Ta2Au3 (I4/mmm)

This crystal was built from Nb2Au3 (I4/mmm) by replacing Nb by Ta.

Structure relaxed by r2SCAN in the program VASP. Relaxed separately: PBEsol (VASP), the machine-learned potential PET-MAD-S 1.6 and r2SCAN-L (VASP).

Computing times, on virtual CPUs of a shared Intel Xeon server
Method | k-points | One run
r2SCAN (VASP) | 12×12×12 | 5.9 min on 1 CPU
PBEsol (VASP) | 12×12×12 | 2.2 min on 1 CPU
SCAN (VASP) | 12×12×12 | 8 min on 1 CPU
r2SCAN-L (VASP) | 12×12×12 | 3.2 min on 1 CPU
PET-MAD-S 1.6 | n/a | under 1 s on 1 CPU
One run is the wall time to compute the 5-atom cell from scratch, at fixed geometry with those k-points, plus any analysis of its bands, orbitals and charges, which differs between methods.

r2SCAN-L is an orbital-free form of r2SCAN, which takes the density's Laplacian in place of the kinetic energy density. The density of states is a broadened average over interpolated bands, and can be 20% or more from the value at the Fermi level itself.

data_Ta2Au3
_symmetry_space_group_name_H-M 'I4/mmm'
_symmetry_Int_Tables_number 139
_cell_length_a 2.91
_cell_length_b 2.91
_cell_length_c 20.553
_cell_angle_alpha 90
_cell_angle_beta 90
_cell_angle_gamma 90
loop_
_atom_site_label
_atom_site_fract_x
_atom_site_fract_y
_atom_site_fract_z
Ta1 0 0 0.4
Au1 0 0 0
Au2 0 0 0.1969

At 0 K, PET-MAD-S 1.6 finds no imaginary vibration in a supercell of 80 atoms.

Property | r2SCAN | PBEsol | PET-MAD-S 1.6 | r2SCAN-L
Formation energy (eV/atom) | −0.069 | −0.103 | −0.096 | −0.003
Volume per atom (Å³) | 17.41 | 16.99 | 17.35 | 17.70
Bulk modulus (GPa) | n/a | n/a | 163 | n/a
Density of states at E_F (states/eV per atom) | 0.55 | 0.58 | n/a | 0.59

It has no band gap in r2SCAN.